Relaxed structures: Mg4Pd3

One point defect at a time was put into Mg4Pd3: Mg vacancy (next to 2 Mg and 6 Pd); H interstitial. The perfect cell has 28 atoms. Its lattice was held, and the atoms relaxed.

A neutral Mg vacancy (next to 2 Mg and 6 Pd) in Mg4Pd3 (R-3), 28-atom cell, relaxed in r2SCAN:
{"group": "R-3", "cell": {"a": 11.959, "c": 11.087}, "sites": [["Mg", "3b", 0, 0, 0.5], ["Mg", "6c", 0, 0, 0.2317], ["Mg", "18f", 0.046, 0.2368, 0.9184], ["Mg", "18f", 0.052, 0.2513, 0.414], ["Pd", "18f", 0.0466, 0.2403, 0.1684], ["Pd", "18f", 0.0526, 0.232, 0.6652]]}

A neutral Mg vacancy (next to 2 Mg and 6 Pd) in Mg4Pd3 (R-3), 28-atom cell, relaxed in PBEsol:
{"group": "R-3", "cell": {"a": 11.918, "c": 11.04}, "sites": [["Mg", "3b", 0, 0, 0.5], ["Mg", "6c", 0, 0, 0.2309], ["Mg", "18f", 0.0455, 0.236, 0.9187], ["Mg", "18f", 0.0522, 0.2514, 0.4142], ["Pd", "18f", 0.0461, 0.2406, 0.169], ["Pd", "18f", 0.0531, 0.2324, 0.6655]]}

A neutral H interstitial in Mg4Pd3 (R-3), 28-atom cell, relaxed in r2SCAN:
29
Lattice="-5.9797 3.4524 -3.6955 0 6.9048 3.6955 5.9797 3.4524 -3.6955" pbc="T T T"
Mg 0.03 6.959 -4.614
Mg 5.973 3.47 -3.686
Pd 1.688 5.046 -3.611
Pd -2.41 6.451 -3.565
Pd 0.808 9.364 -3.61
Mg -0.885 4.353 -2.807
Mg 2.685 7.458 -2.799
Mg -1.787 9.027 -2.797
Mg 3.296 2.958 -2.726
Mg -5.102 6.072 -2.686
Mg 1.817 11.795 -2.709
Pd -3.48 4.004 -1.889
Pd 4.296 5.375 -1.902
Pd -0.781 11.456 -1.906
Pd 0.721 2.408 -1.838
Mg -0.009 6.942 -1.843
Pd -4.267 8.488 -1.756
Pd 3.494 9.865 -1.766
Mg 5.096 7.795 -0.96
Mg -1.817 2.083 -0.941
Mg 1.799 4.893 -0.859
Mg 0.893 9.537 -0.888
Mg -3.27 10.888 -0.95
H 2.102 2.662 -0.837
Mg -2.677 6.41 -0.84
Pd -0.805 4.51 -0.052
Pd 2.486 7.453 -0.058
Pd -1.651 8.825 -0.028
Mg 0.008 6.885 0.93

A neutral H interstitial in Mg4Pd3 (R-3), 28-atom cell, relaxed in PBEsol:
29
Lattice="-5.9589 3.4404 -3.6802 0 6.8807 3.6802 5.9589 3.4404 -3.6802" pbc="T T T"
Mg 0.032 6.937 -4.595
Pd 1.685 5.03 -3.598
Pd -2.402 6.425 -3.554
Pd 0.803 9.338 -3.597
Mg -0.881 4.338 -2.797
Mg 2.676 7.433 -2.788
Mg -1.779 8.997 -2.786
Mg 3.286 2.949 -2.714
Mg -5.086 6.052 -2.672
Mg 1.812 11.754 -2.697
Pd -3.464 3.997 -1.879
Pd 4.275 5.357 -1.889
Pd -0.774 11.416 -1.895
Pd 0.712 2.401 -1.837
Mg -0.007 6.919 -1.835
Pd -4.246 8.458 -1.752
Pd 3.48 9.827 -1.762
Mg 5.078 7.769 -0.956
Mg -1.813 2.075 -0.938
Mg 1.792 4.875 -0.854
Mg 0.89 9.505 -0.885
Mg -3.255 10.848 -0.947
H 2.088 2.642 -0.827
Mg -2.667 6.388 -0.836
Pd -0.8 4.487 -0.051
Pd 2.478 7.433 -0.054
Mg -0.003 0.021 0.009
Pd -1.649 8.792 -0.024
Mg 0.008 6.858 0.926
